Relaxed structures: PtSi

Biaxial strain was applied to PtSi in the (001) plane. Positive strain is tensile. The atoms and the rest of the lattice relaxed, so that the only stress is the imposed one.

PtSi (Pnma), -1% biaxial strain in the (001) plane, relaxed in PBE (VASP):
{"group": "Pnma", "cell": {"a": 5.6, "b": 3.599, "c": 6.036}, "sites": [["Pt", "4c", 0.0037, 0.75, 0.1931], ["Si", "4c", 0.1781, 0.25, 0.4183]]}

PtSi (Pnma), +1% biaxial strain in the (001) plane, relaxed in PBE (VASP):
{"group": "Pnma", "cell": {"a": 5.713, "b": 3.672, "c": 5.924}, "sites": [["Pt", "4c", 0.0076, 0.75, 0.1936], ["Si", "4c", 0.1778, 0.25, 0.4152]]}

PtSi (Pnma), +2% biaxial strain in the (001) plane, relaxed in PBE (VASP):
{"group": "Pnma", "cell": {"a": 5.77, "b": 3.708, "c": 5.872}, "sites": [["Pt", "4c", 0.0102, 0.75, 0.1938], ["Si", "4c", 0.1772, 0.25, 0.4138]]}

PtSi (Pnma), +2% biaxial strain in the (001) plane, other dimensions held, relaxed in PBE (VASP):
{"group": "Pnma", "cell": {"a": 5.77, "b": 3.708, "c": 5.978}, "sites": [["Pt", "4c", 0.0121, 0.75, 0.1947], ["Si", "4c", 0.1786, 0.25, 0.4153]]}
